Relaxed structures: Mg4Ta2O9

In Mg4Ta2O9, a fraction x of the Ta atoms was replaced by Nb. Every composition used one cell of 30 atoms with 4 of these sites, and the atoms and the lattice relaxed.

Mg4Ta2O9 (P-3c1), relaxed in HSE06 (VASP):
{"group": "P-3c1", "cell": {"a": 5.153, "c": 14.027}, "sites": [["Mg", "4d", "1/3", "2/3", 0.0161], ["Mg", "4d", "1/3", "2/3", 0.3093], ["O", "6f", 0, 0.2877, 0.25], ["O", "12g", 0.0288, 0.3463, 0.9152], ["Ta", "4c", 0, 0, 0.1428]]}

Mg8Ta3NbO18 (P3), relaxed in PBEsol (VASP):
{"group": "P3", "cell": {"a": 5.158, "c": 14.003}, "sites": [["Mg", "1b", "1/3", "2/3", 0.0165], ["Mg", "1b", "1/3", "2/3", 0.3095], ["Mg", "1b", "1/3", "2/3", 0.5161], ["Mg", "1b", "1/3", "2/3", 0.8093], ["Mg", "1c", "2/3", "1/3", 0.1918], ["Mg", "1c", "2/3", "1/3", 0.4828], ["Mg", "1c", "2/3", "1/3", 0.6903], ["Mg", "1c", "2/3", "1/3", 0.9831], ["Nb", "1a", 0, 0, 0.1415], ["O", "3d", 0.0003, 0.2886, 0.2499], ["O", "3d", 0.0294, 0.6818, 0.4154], ["O", "3d", 0.0295, 0.3478, 0.9158], ["O", "3d", 0.2885, 0.2882, 0.7503], ["O", "3d", 0.3471, 0.3175, 0.0848], ["O", "3d", 0.3479, 0.0292, 0.5847], ["Ta", "1a", 0, 0, 0.3564], ["Ta", "1a", 0, 0, 0.6425], ["Ta", "1a", 0, 0, 0.8572]]}

Mg8Ta3NbO18 (P3), relaxed in r2SCAN (VASP):
{"group": "P3", "cell": {"a": 5.151, "c": 14.017}, "sites": [["Mg", "1b", "1/3", "2/3", 0.0159], ["Mg", "1b", "1/3", "2/3", 0.3098], ["Mg", "1b", "1/3", "2/3", 0.5155], ["Mg", "1b", "1/3", "2/3", 0.8095], ["Mg", "1c", "2/3", "1/3", 0.1917], ["Mg", "1c", "2/3", "1/3", 0.4833], ["Mg", "1c", "2/3", "1/3", 0.6901], ["Mg", "1c", "2/3", "1/3", 0.9836], ["Nb", "1a", 0, 0, 0.1412], ["O", "3d", 0.0002, 0.2897, 0.2501], ["O", "3d", 0.0288, 0.6812, 0.4156], ["O", "3d", 0.0289, 0.3478, 0.9159], ["O", "3d", 0.2895, 0.2892, 0.7502], ["O", "3d", 0.3476, 0.3187, 0.0847], ["O", "3d", 0.348, 0.0287, 0.5846], ["Ta", "1a", 0, 0, 0.3566], ["Ta", "1a", 0, 0, 0.6423], ["Ta", "1a", 0, 0, 0.8573]]}

Mg4TaNbO9 (P3c1), relaxed in PBEsol (VASP):
{"group": "P3c1", "cell": {"a": 5.158, "c": 13.992}, "sites": [["Mg", "2b", "1/3", "2/3", 0.016], ["Mg", "2b", "1/3", "2/3", 0.3094], ["Mg", "2c", "2/3", "1/3", 0.1916], ["Mg", "2c", "2/3", "1/3", 0.4824], ["Nb", "2a", 0, 0, 0.1412], ["O", "6d", 0.0295, 0.3475, 0.9158], ["O", "6d", 0.2886, 0.0001, 0.2502], ["O", "6d", 0.3472, 0.0294, 0.585], ["Ta", "2a", 0, 0, 0.3563]]}

Mg8TaNb3O18 (P3), relaxed in PBEsol (VASP):
{"group": "P3", "cell": {"a": 5.157, "c": 13.982}, "sites": [["Mg", "1b", "1/3", "2/3", 0.0163], ["Mg", "1b", "1/3", "2/3", 0.3096], ["Mg", "1b", "1/3", "2/3", 0.5166], ["Mg", "1b", "1/3", "2/3", 0.8082], ["Mg", "1c", "2/3", "1/3", 0.1917], ["Mg", "1c", "2/3", "1/3", 0.483], ["Mg", "1c", "2/3", "1/3", 0.6915], ["Mg", "1c", "2/3", "1/3", 0.9825], ["Nb", "1a", 0, 0, 0.1413], ["Nb", "1a", 0, 0, 0.6421], ["Nb", "1a", 0, 0, 0.8574], ["O", "3d", 0.0002, 0.2887, 0.2499], ["O", "3d", 0.0294, 0.6817, 0.4156], ["O", "3d", 0.0297, 0.3468, 0.9155], ["O", "3d", 0.2888, 0.2884, 0.7503], ["O", "3d", 0.347, 0.0294, 0.5851], ["O", "3d", 0.3472, 0.3177, 0.0846], ["Ta", "1a", 0, 0, 0.3565]]}

Mg8TaNb3O18 (P3), relaxed in r2SCAN (VASP):
{"group": "P3", "cell": {"a": 5.151, "c": 14.0}, "sites": [["Mg", "1b", "1/3", "2/3", 0.0157], ["Mg", "1b", "1/3", "2/3", 0.3099], ["Mg", "1b", "1/3", "2/3", 0.5159], ["Mg", "1b", "1/3", "2/3", 0.8084], ["Mg", "1c", "2/3", "1/3", 0.1916], ["Mg", "1c", "2/3", "1/3", 0.4835], ["Mg", "1c", "2/3", "1/3", 0.6913], ["Mg", "1c", "2/3", "1/3", 0.9831], ["Nb", "1a", 0, 0, 0.1411], ["Nb", "1a", 0, 0, 0.6418], ["Nb", "1a", 0, 0, 0.8577], ["O", "3d", 0.0002, 0.2897, 0.2501], ["O", "3d", 0.0288, 0.6811, 0.4157], ["O", "3d", 0.029, 0.3473, 0.9157], ["O", "3d", 0.29, 0.2897, 0.7503], ["O", "3d", 0.3475, 0.0288, 0.5849], ["O", "3d", 0.3477, 0.3189, 0.0845], ["Ta", "1a", 0, 0, 0.3567]]}
